Relaxed structures: Zr5Te4

Films of Zr5Te4 with (101) faces were cut to different thicknesses. Each has the bulk's composition, and bare surfaces. The in-plane lattice was held at the bulk's, and all atoms relaxed.

The (101) surface of Zr5Te4 (I4/m), 3.6 Å film, relaxed in r2SCAN:
9
Lattice="7.9204 -0.0036 0 -0.4719 7.9064 0 0 0 15.638" pbc="T T F"
Te 6.704 3.207 5.892
Te 3.831 7.759 6.735
Zr 5.817 5.679 7.085
Zr 0.741 7.086 7.638
Zr 6.983 0.88 7.819
Zr 4.834 2.583 8
Zr 7.678 3.987 8.553
Te 1.744 1.911 8.903
Te 6.791 6.458 9.746

The (101) surface of Zr5Te4 (I4/m), 3.6 Å film, relaxed in PBEsol:
9
Lattice="7.8194 0 0 -0.4623 7.8057 0 0 0 15.638" pbc="T T F"
Te 6.626 3.161 5.919
Te 3.779 7.705 6.784
Zr 5.726 5.611 7.101
Zr 0.755 6.946 7.622
Zr 6.895 0.872 7.819
Zr 4.753 2.603 8.016
Zr -0.218 3.938 8.537
Te 1.728 1.844 8.854
Te 6.701 6.388 9.719

The (101) surface of Zr5Te4 (I4/m), 7.2 Å film, relaxed in r2SCAN:
18
Lattice="7.9204 -0.0036 0 -0.4719 7.9064 0 0 0 19.2222" pbc="T T F"
Te 5.499 3.312 6.686
Zr 6.635 5.995 7.04
Zr 1.797 0.056 7.26
Te 4.101 7.2 7.283
Te 1.424 2.764 7.82
Zr 6.869 1.082 7.933
Zr 4.001 1.764 9.007
Te 0.664 6.059 9.184
Zr 6.843 3.794 9.36
Zr 5.715 6.755 9.862
Te 3.973 4.493 10.038
Zr 1.109 0.882 10.215
Zr 6.161 1.56 11.289
Te 3.213 7.789 11.402
Te 0.536 3.352 11.939
Zr 3.312 2.59 11.963
Zr 5.923 4.553 12.182
Te 7.059 7.237 12.536

The (101) surface of Zr5Te4 (I4/m), 7.2 Å film, relaxed in PBEsol:
18
Lattice="7.8194 0 0 -0.4623 7.8057 0 0 0 19.2222" pbc="T T F"
Te 5.396 3.223 6.702
Zr 6.698 5.819 7.078
Zr 1.811 0.016 7.285
Te 4.117 7.01 7.298
Zr 6.82 1.002 7.908
Te 1.375 2.714 7.926
Zr 3.969 1.679 8.872
Zr 6.736 3.741 9.32
Te 0.678 6.017 9.285
Te 3.905 4.403 9.937
Zr 5.666 6.68 9.902
Zr 1.077 0.935 10.35
Zr 6.045 1.613 11.315
Te 3.207 7.707 11.296
Zr 3.235 2.599 11.937
Te 0.466 3.41 11.924
Zr 5.704 4.602 12.145
Te 7.006 7.197 12.52

The (101) surface of Zr5Te4 (I4/m), 10.8 Å film, relaxed in r2SCAN:
27
Lattice="7.9204 -0.0036 0 -0.4719 7.9064 0 0 0 22.8064" pbc="T T F"
Te 5.554 3.09 6.616
Zr 6.563 5.815 6.945
Zr 1.821 0.032 7.011
Te 4.052 7.01 7.368
Te 1.5 2.727 7.778
Zr 7.007 0.834 7.868
Zr 4.111 1.645 8.84
Te 0.425 6.308 9.048
Zr 6.918 3.709 9.196
Zr 5.594 6.735 10.027
Zr 1.049 1.072 10.265
Te 4.303 4.126 10.385
Te 3.11 7.837 11.146
Zr 6.046 1.763 11.403
Te 0.59 3.598 11.66
Te 7.318 7.306 12.422
Zr 3.123 2.457 12.541
Zr 6.026 4.697 12.78
Zr 4.703 7.723 13.61
Te 3.275 5.128 13.759
Zr 0.061 1.884 13.966
Zr 5.086 2.692 14.938
Te 2.672 0.802 15.028
Te 7.569 4.422 15.438
Zr 2.351 3.497 15.796
Zr 5.058 5.617 15.862
Te 6.538 0.436 16.19

The (101) surface of Zr5Te4 (I4/m), 10.8 Å film, relaxed in PBEsol:
27
Lattice="7.8194 0 0 -0.4623 7.8057 0 0 0 22.8064" pbc="T T F"
Te 5.447 3.066 6.702
Zr 6.517 5.75 6.992
Zr 1.801 0.054 7.076
Te 4.011 6.887 7.479
Zr 6.91 0.831 7.913
Te 1.463 2.723 7.854
Zr 4.046 1.622 8.887
Te 0.443 6.223 9.102
Zr 6.822 3.672 9.242
Zr 5.533 6.658 10.083
Zr 1.023 1.069 10.297
Te 4.212 4.093 10.378
Te 3.051 7.701 11.152
Zr 5.97 1.743 11.403
Te 0.608 3.591 11.654
Te 7.266 7.199 12.428
Zr 3.098 2.417 12.51
Zr 5.944 4.634 12.724
Zr 4.656 7.619 13.564
Te 3.215 5.069 13.705
Zr 0.074 1.864 13.919
Zr 5.03 2.655 14.893
Te 2.657 0.763 14.953
Te 7.467 4.405 15.328
Zr 2.319 3.433 15.73
Zr 4.961 5.542 15.815
Te 6.493 0.42 16.104

The (101) surface of Zr5Te4 (I4/m), 14.3 Å film, relaxed in r2SCAN:
36
Lattice="7.9204 -0.0036 0 -0.4719 7.9064 0 0 0 26.3906" pbc="T T F"
Te 5.527 3.095 6.586
Zr 6.558 5.818 6.914
Zr 1.817 0.03 6.952
Te 4.037 7.014 7.306
Te 1.503 2.715 7.744
Zr 7.002 0.842 7.824
Zr 4.11 1.622 8.815
Te 0.436 6.321 9.009
Zr 6.937 3.716 9.141
Zr 5.595 6.73 9.936
Zr 1.069 1.063 10.237
Te 4.296 4.127 10.335
Te 3.145 7.854 11.174
Zr 6.062 1.775 11.339
Te 0.631 3.619 11.591
Te 7.232 7.284 12.366
Zr 3.177 2.519 12.517
Zr 6.018 4.623 12.683
Zr 4.666 7.692 13.707
Zr 0.058 1.893 13.873
Te 3.451 5.031 14.025
Te 2.605 0.793 14.799
Zr 5.093 2.634 15.051
Te 7.538 4.461 15.216
Te 6.86 0.282 16.055
Zr 2.167 3.349 16.153
Zr 5.088 5.585 16.454
Zr 4.219 0.693 17.25
Te 2.327 5.998 17.382
Zr 7.046 2.787 17.576
Te 1.732 1.697 18.647
Zr 4.154 3.567 18.566
Te 6.647 5.301 19.085
Zr 1.419 4.382 19.439
Zr 4.125 6.498 19.477
Te 5.628 1.314 19.804

The (101) surface of Zr5Te4 (I4/m), 14.3 Å film, relaxed in PBEsol:
36
Lattice="7.8194 0 0 -0.4623 7.8057 0 0 0 26.3906" pbc="T T F"
Te 5.421 3.068 6.706
Zr 6.498 5.755 6.999
Zr 1.786 0.052 7.052
Te 3.984 6.892 7.463
Zr 6.901 0.835 7.905
Te 1.467 2.712 7.86
Zr 4.046 1.602 8.907
Te 0.441 6.241 9.098
Zr 6.831 3.679 9.219
Zr 5.521 6.661 10.04
Zr 1.039 1.066 10.309
Te 4.207 4.098 10.37
Te 3.08 7.724 11.222
Zr 5.975 1.753 11.388
Te 0.631 3.615 11.622
Te 7.189 7.185 12.402
Zr 3.134 2.486 12.529
Zr 5.93 4.577 12.697
Zr 4.623 7.587 13.693
Zr 0.062 1.871 13.861
Te 3.364 4.978 13.989
Te 2.565 0.743 14.769
Zr 5.041 2.604 15.003
Te 7.473 4.44 15.169
Te 6.808 0.26 16.02
Zr 2.157 3.292 16.082
Zr 5.032 5.502 16.35
Zr 4.185 0.679 17.171
Te 2.293 5.922 17.292
Zr 6.97 2.756 17.484
Te 1.728 1.646 18.531
Zr 4.114 3.523 18.485
Te 6.569 5.271 18.928
Zr 1.41 4.305 19.339
Zr 4.055 6.409 19.392
Te 5.594 1.29 19.684
